Magnetic moments of NaHgCrF6 (P42nm)

The starting structure is that of LiZnRhF6 (P42nm), with Rh replaced by Cr, Li replaced by Na, and Zn replaced by Hg.

Method
VASP relaxed the atoms and the lattice in PBE+U, with PBE PAW potentials (F, Na_pv, Cr_pv, Hg), a 520 eV cutoff, Gaussian smearing of 0.05 eV, U = 3.7 eV on Cr d and 5×5×2 k-points along the computed cell's own vectors. r2SCAN was run once at that geometry, with no U, from the same starting spins. Its potential for Cr has the 3p shell in the core. The spins are collinear and spin–orbit coupling is left out, so no moment has an orbital part. An atom's moment is the part within a sphere round it, so the atoms' moments needn't add up to the cell's. In a test, such moments on V to Ni lay typically 0.2 to 0.4 μB from measured ordered moments. In a test, a search of spin orders like the one below ended with antiparallel spins for three in four known antiferromagnets, and with parallel ones for seven in eight ferromagnets.

Computing times, on virtual CPUs of a shared server
Method | k-points | Work | Runs | Total CPU time
PBE+U (VASP) | 5×5×2 | 1 cell of 18 atoms, relaxed | 3 | 73 min
r2SCAN (VASP) | 5×5×2 | 1 cell of 18 atoms, fixed geometry | 1 | 61 min
A total includes any relaxation, mostly from another method's geometry, and further runs for band edges, spin states, other properties or references, whose cells and meshes can differ.

The PBE+U formation energy is against the pure elements, each relaxed by the same method but with no U on Cr. It includes the fitted corrections of Wang et al. (2021) that the Materials Project uses: −0.462 eV for each F and −1.999 eV for each Cr. In a test on known compounds, such values lay typically 0.05 eV per atom from measured enthalpies, and over 0.18 in one case of ten. It doesn't show whether the crystal is stable against other compounds.

Structure
The crystal is tetragonal, P42nm (No. 102), with a = 5.086 Å, c = 10.209 Å. These and the sites are of the conventional cell, and the computed one has 18 atoms.

Element | Site | Position | Spin moment in PBE+U (μB) | Spin moment in r2SCAN (μB)
F | 4c | 0.1822, 0.8178, 0.4754 | −0.01 | 0.00
F | 4c | 0.1803, 0.8197, 0.1893 | 0.00 | 0.01
F | 4c | 0.2723, 0.2723, 0.3349 | 0.00 | 0.01
Na | 2a | 0, 0, 0.9984 | 0.00 | 0.00
Cr | 2a | 0, 0, 0.3334 | 2.92 | 2.87
Hg | 2a | 0, 0, 0.6691 | 0.01 | 0.01

Results
Property | Method and value
Net spin moment of the 18-atom cell | PBE+U gives 6.00 μB, r2SCAN gives 6.00 μB
Formation energy | PBE+U gives −2.623 eV/atom
Volume | PBE+U gives 14.67 Å³ per atom

In PBE+U the state given has parallel spins, and a gap at the computed k-points. Its spins started with sizes of 4 μB on Cr. The crystal was first relaxed from a start with parallel spins, and one other pattern of signs was then tried at that geometry. The first state is the one given. The other had antiparallel spins that cancel, and lay within 1 meV per atom of Cr of it, above or below. So small a difference leaves the true order open. The relaxation kept the symmetry of the atoms and their starting spins. Any distortions of under 0.02 Å were then averaged out.